Relaxed structures: Ni12ZnSb3

The amount of Ag in Ni12ZnSb3 was varied, by putting it in place of one Ni atom (site 3 of 5) in cells of 32 and 16 atoms. In each cell the atoms and the lattice relaxed.

Ni12ZnSb3 (P4/mmm), relaxed in PBEsol:
{"group": "P4/mmm", "cell": {"a": 3.661, "c": 14.378}, "sites": [["Ni", "1a", 0, 0, 0], ["Ni", "1b", 0, 0, 0.5], ["Ni", "2g", 0, 0, 0.2485], ["Ni", "4i", 0, 0.5, 0.1169], ["Ni", "4i", 0, 0.5, 0.3725], ["Sb", "1d", 0.5, 0.5, 0.5], ["Sb", "2h", 0.5, 0.5, 0.2399], ["Zn", "1c", 0.5, 0.5, 0]]}

Ni12ZnSb3 (P4/mmm), relaxed in r2SCAN+rVV10:
{"group": "P4/mmm", "cell": {"a": 3.662, "c": 14.345}, "sites": [["Ni", "1a", 0, 0, 0], ["Ni", "1b", 0, 0, 0.5], ["Ni", "2g", 0, 0, 0.248], ["Ni", "4i", 0, 0.5, 0.1165], ["Ni", "4i", 0, 0.5, 0.3723], ["Sb", "1d", 0.5, 0.5, 0.5], ["Sb", "2h", 0.5, 0.5, 0.2397], ["Zn", "1c", 0.5, 0.5, 0]]}

Ni12ZnSb3 (P4/mmm), relaxed in HSE06:
{"group": "P4/mmm", "cell": {"a": 3.669, "c": 14.388}, "sites": [["Ni", "1a", 0, 0, 0], ["Ni", "1b", 0, 0, 0.5], ["Ni", "2g", 0, 0, 0.2497], ["Ni", "4i", 0, 0.5, 0.1184], ["Ni", "4i", 0, 0.5, 0.373], ["Sb", "1d", 0.5, 0.5, 0.5], ["Sb", "2h", 0.5, 0.5, 0.2392], ["Zn", "1c", 0.5, 0.5, 0]]}

Ni12ZnSb3 (P4/mmm), relaxed in HSEsol:
{"group": "P4/mmm", "cell": {"a": 3.632, "c": 14.231}, "sites": [["Ni", "1a", 0, 0, 0], ["Ni", "1b", 0, 0, 0.5], ["Ni", "2g", 0, 0, 0.2493], ["Ni", "4i", 0, 0.5, 0.118], ["Ni", "4i", 0, 0.5, 0.3728], ["Sb", "1d", 0.5, 0.5, 0.5], ["Sb", "2h", 0.5, 0.5, 0.2391], ["Zn", "1c", 0.5, 0.5, 0]]}

Ag substituting for Ni (site 3 of 5) in Ni12ZnSb3 (P4/mmm), 4.17% Ag, relaxed in r2SCAN:
{"group": "I4mm", "cell": {"a": 5.287, "c": 28.433}, "sites": [["Ag", "2a", 0, 0, 0.1243], ["Ni", "2a", 0, 0, 0.25], ["Ni", "2a", 0, 0, 0.377], ["Ni", "2a", 0, 0, 0.498], ["Ni", "2a", 0, 0, 0.6238], ["Ni", "2a", 0, 0, 0.7522], ["Ni", "2a", 0, 0, 0.8764], ["Ni", "2a", 0, 0, 0.9998], ["Ni", "8c", 0.2425, 0.2425, 0.6878], ["Ni", "8c", 0.2448, 0.2448, 0.5563], ["Ni", "8c", 0.2489, 0.2489, 0.3146], ["Ni", "8c", 0.2489, 0.2489, 0.9416], ["Sb", "4b", 0, 0.5, 0.1187], ["Sb", "4b", 0, 0.5, 0.251], ["Sb", "4b", 0, 0.5, 0.3803], ["Zn", "4b", 0, 0.5, 0.4989]]}

Ag substituting for Ni (site 3 of 5) in Ni12ZnSb3 (P4/mmm), 4.17% Ag, relaxed in PBEsol:
{"group": "I4mm", "cell": {"a": 5.262, "c": 28.407}, "sites": [["Ag", "2a", 0, 0, 0.1243], ["Ni", "2a", 0, 0, 0.25], ["Ni", "2a", 0, 0, 0.3768], ["Ni", "2a", 0, 0, 0.4982], ["Ni", "2a", 0, 0, 0.6239], ["Ni", "2a", 0, 0, 0.752], ["Ni", "2a", 0, 0, 0.8762], ["Ni", "2a", 0, 0, 0.9998], ["Ni", "8c", 0.243, 0.243, 0.6878], ["Ni", "8c", 0.2451, 0.2451, 0.5565], ["Ni", "8c", 0.2489, 0.2489, 0.3145], ["Ni", "8c", 0.249, 0.249, 0.9415], ["Sb", "4b", 0, 0.5, 0.119], ["Sb", "4b", 0, 0.5, 0.251], ["Sb", "4b", 0, 0.5, 0.3801], ["Zn", "4b", 0, 0.5, 0.4989]]}

Ag substituting for Ni (site 3 of 5) in Ni12ZnSb3 (P4/mmm), 4.17% Ag, relaxed in r2SCAN+rVV10:
{"group": "I4mm", "cell": {"a": 5.267, "c": 28.328}, "sites": [["Ag", "2a", 0, 0, 0.1242], ["Ni", "2a", 0, 0, 0.25], ["Ni", "2a", 0, 0, 0.3771], ["Ni", "2a", 0, 0, 0.4981], ["Ni", "2a", 0, 0, 0.6236], ["Ni", "2a", 0, 0, 0.7522], ["Ni", "2a", 0, 0, 0.8765], ["Ni", "2a", 0, 0, 0.9998], ["Ni", "8c", 0.2427, 0.2427, 0.6877], ["Ni", "8c", 0.2449, 0.2449, 0.5562], ["Ni", "8c", 0.2489, 0.2489, 0.3146], ["Ni", "8c", 0.2489, 0.2489, 0.9417], ["Sb", "4b", 0, 0.5, 0.1188], ["Sb", "4b", 0, 0.5, 0.251], ["Sb", "4b", 0, 0.5, 0.3802], ["Zn", "4b", 0, 0.5, 0.4989]]}

Ag substituting for Ni (site 3 of 5) in Ni12ZnSb3 (P4/mmm), 8.33% Ag, relaxed in r2SCAN:
16
Lattice="3.8005 0 0 0 3.8005 0 0 0 14.0492" pbc="T T T"
Ni 1.9 0 1.511
Ni 0 1.9 1.511
Sb 1.9 1.9 3.285
Ag 0 0 3.49
Ni 1.9 0 5.342
Ni 0 1.9 5.342
Ni 0 0 7.094
Sb 1.9 1.9 7.084
Ni 1.9 0 8.86
Ni 0 1.9 8.86
Ni 0 0 10.604
Sb 1.9 1.9 10.689
Ni 1.9 0 12.402
Ni 0 1.9 12.402
Ni 0 0 13.986
Zn 1.9 1.9 13.979

Ag substituting for Ni (site 3 of 5) in Ni12ZnSb3 (P4/mmm), 8.33% Ag, relaxed in PBEsol:
16
Lattice="3.7792 0 0 0 3.7792 0 0 0 14.0407" pbc="T T T"
Ni 1.89 0 1.523
Ni 0 1.89 1.523
Sb 1.89 1.89 3.3
Ag 0 0 3.485
Ni 1.89 0 5.333
Ni 0 1.89 5.333
Ni 0 0 7.083
Sb 1.89 1.89 7.078
Ni 1.89 0 8.85
Ni 0 1.89 8.85
Ni 0 0 10.591
Sb 1.89 1.89 10.677
Ni 1.89 0 12.391
Ni 0 1.89 12.391
Ni 0 0 13.983
Zn 1.89 1.89 13.976

Ag substituting for Ni (site 3 of 5) in Ni12ZnSb3 (P4/mmm), 8.33% Ag, relaxed in r2SCAN+rVV10:
16
Lattice="3.7859 0 0 0 3.7859 0 0 0 13.9939" pbc="T T T"
Ni 1.893 0 1.507
Ni 0 1.893 1.507
Sb 1.893 1.893 3.281
Ag 0 0 3.47
Ni 1.893 0 5.316
Ni 0 1.893 5.316
Ni 0 0 7.064
Sb 1.893 1.893 7.055
Ni 1.893 0 8.825
Ni 0 1.893 8.825
Ni 0 0 10.564
Sb 1.893 1.893 10.646
Ni 1.893 0 12.356
Ni 0 1.893 12.356
Ni 0 0 13.932
Zn 1.893 1.893 13.927

Ag substituting for Ni (site 3 of 5) in Ni12ZnSb3 (P4/mmm), 8.33% Ag, relaxed in HSE06:
16
Lattice="3.8018 0 0 0 3.8018 0 0 0 13.9966" pbc="T T T"
Ni 1.901 0 1.543
Ni 0 1.901 1.543
Sb 1.901 1.901 3.272
Ag 0 0 3.502
Ni 1.901 0 5.331
Ni 0 1.901 5.331
Ni 0 0 7.068
Sb 1.901 1.901 7.055
Ni 1.901 0 8.817
Ni 0 1.901 8.817
Ni 0 0 10.545
Sb 1.901 1.901 10.638
Ni 1.901 0 12.325
Ni 0 1.901 12.325
Ni 0 0 13.932
Zn 1.901 1.901 13.925

Ag substituting for Ni (site 3 of 5) in Ni12ZnSb3 (P4/mmm), 8.33% Ag, relaxed in HSEsol:
16
Lattice="3.7603 0 0 0 3.7603 0 0 0 13.8442" pbc="T T T"
Ni 1.88 0 1.522
Ni 0 1.88 1.522
Sb 1.88 1.88 3.242
Ag 0 0 3.455
Ni 1.88 0 5.265
Ni 0 1.88 5.265
Ni 0 0 6.988
Sb 1.88 1.88 6.978
Ni 1.88 0 8.723
Ni 0 1.88 8.723
Ni 0 0 10.434
Sb 1.88 1.88 10.526
Ni 1.88 0 12.199
Ni 0 1.88 12.199
Ni 0 0 13.783
Zn 1.88 1.88 13.776
